Crystal record: Y3MnAu5 (R-3)

The starting structure is Materials Project mp-1189061.

VASP relaxed the atoms and the lattice in PBE, with PBE PAW potentials (Mn_pv, Y_sv, Au), a 520 eV cutoff, Gaussian smearing of 0.1 eV and 4×4×4 k-points along the computed cell's own vectors. The spins are collinear and spin–orbit coupling is left out, so no moment has an orbital part. An atom's moment is the part within a sphere round it, so the atoms' moments needn't add up to the cell's. In a test, such moments on V to Ni lay typically 0.2 to 0.4 μB from measured ordered moments. In a test, a search of spin orders like the one below ended with antiparallel spins for three in four known antiferromagnets, and with parallel ones for seven in eight ferromagnets.

Computing times, on virtual CPUs of a shared Intel Xeon server
Method | k-points | Work | Runs | Total CPU time
PBE (VASP) | 4×4×4 | 1 cell of 18 atoms, relaxed | 4 | 2.6 h
A total includes any relaxation, mostly from another method's geometry, and further runs for band edges, spin states, other properties or references, whose cells and meshes can differ.

The PBE formation energy is against the pure elements, each relaxed by the same method, and has no fitted corrections. In a test on known compounds, such values lay typically 0.05 eV per atom from measured enthalpies, and over 0.18 in one case of ten. It doesn't show whether the crystal is stable against other compounds.

The crystal is trigonal (R-3). Its 18-atom cell in JSON:
{"lattice_angstrom": [[4.2761, 2.4688, 6.0712], [-4.2761, 2.4688, 6.0712], [0.0, -4.9376, 6.0712]], "species": ["Mn", "Mn", "Y", "Y", "Y", "Y", "Y", "Y", "Au", "Au", "Au", "Au", "Au", "Au", "Au", "Au", "Au", "Au"], "fractional": [[0.654, 0.654, 0.654], [0.346, 0.346, 0.346], [0.8908, 0.1911, 0.6218], [0.6218, 0.8908, 0.1911], [0.1911, 0.6218, 0.8908], [0.1092, 0.8089, 0.3782], [0.3782, 0.1092, 0.8089], [0.8089, 0.3782, 0.1092], [0.0, 0.0, 0.0], [0.5, 0.5, 0.5], [0.8011, 0.8011, 0.8011], [0.1989, 0.1989, 0.1989], [0.9404, 0.5517, 0.3183], [0.3183, 0.9404, 0.5517], [0.5517, 0.3183, 0.9404], [0.0596, 0.4483, 0.6817], [0.6817, 0.0596, 0.4483], [0.4483, 0.6817, 0.0596]]}

Spin moments in μB, in the same order of atoms:
PBE: 3.94 3.94 −0.04 −0.04 −0.04 −0.04 −0.04 −0.04 0.01 0.02 0.02 0.02 0.02 0.02 0.02 0.02 0.02 0.02

Net spin moment of the 18-atom cell: PBE gives 8.05 μB
Formation energy: PBE gives −0.719 eV/atom
Volume: PBE gives 21.36 Å³ per atom

In PBE the state given has parallel spins, and no gap or one of under 0.1 eV. Its spins started with sizes of 4 μB on Mn. The crystal was first relaxed from a start with parallel spins, and one other pattern of signs was then tried at that geometry. The first state is the one given. The other had antiparallel spins that cancel, and lay 25 meV per atom of Mn above it. An order that wasn't tried may lie lower. The relaxation kept the symmetry of the atoms and their starting spins. Any distortions of under 0.02 Å were then averaged out.

The measured lattice constant a is 8.4899 Å at 293 K (Samal et al., 2012), while PBE gives 8.552 Å. The measured lattice constant c is 18.144 Å at 293 K (Samal et al., 2012), while PBE gives 18.214 Å.